Relaxed structures: AgGaTi2O6

In AgGaTi2O6, every Ti atom was replaced by Zr or Hf. Each began in the structure of AgGaTi2O6, and the atoms and the lattice relaxed within its symmetry.

AgGaHf2O6 (P4/mmm), held on the lattice of AgGaTi2O6, relaxed in PBEsol (VASP):
{"group": "P4/mmm", "cell": {"a": 3.845, "c": 7.511}, "sites": [["Ag", "1b", 0, 0, 0.5], ["Ga", "1a", 0, 0, 0], ["Hf", "2h", 0.5, 0.5, 0.2481], ["O", "1c", 0.5, 0.5, 0], ["O", "1d", 0.5, 0.5, 0.5], ["O", "4i", 0, 0.5, 0.192]]}
